Relaxed structures: Ca2IrCuN2

In Ca2IrCuN2, every Ir atom was replaced by Mo or Pd. Each began in the structure of Ca2IrCuN2, and the atoms and the lattice relaxed within its symmetry.

Ca2IrCuN2 (Pmmm), relaxed in PBEsol:
{"group": "Pmmm", "cell": {"a": 3.673, "b": 3.684, "c": 6.91}, "sites": [["Ca", "2q", 0, 0, 0.2439], ["Cu", "1f", 0.5, 0.5, 0], ["Ir", "1h", 0.5, 0.5, 0.5], ["N", "1d", 0.5, 0, 0.5], ["N", "1e", 0, 0.5, 0]]}

Ca2MoCuN2 (Pmmm), spin-polarized, unstable to distortion according to a learned potential, relaxed in PBEsol (doubtful: two programs disagree under PBEsol):
{"group": "Pmmm", "cell": {"a": 3.596, "b": 3.89, "c": 6.853}, "sites": [["Ca", "2q", 0, 0, 0.2408], ["Cu", "1f", 0.5, 0.5, 0], ["Mo", "1h", 0.5, 0.5, 0.5], ["N", "1d", 0.5, 0, 0.5], ["N", "1e", 0, 0.5, 0]]}

Ca2PdCuN2 (Pmmm), relaxed in PBEsol (doubtful: it relaxed to a cell whose proportions differ from the given one's by over 8%):
{"group": "Pmmm", "cell": {"a": 3.64, "b": 3.788, "c": 6.757}, "sites": [["Ca", "2q", 0, 0, 0.2463], ["Cu", "1f", 0.5, 0.5, 0], ["N", "1d", 0.5, 0, 0.5], ["N", "1e", 0, 0.5, 0], ["Pd", "1h", 0.5, 0.5, 0.5]]}
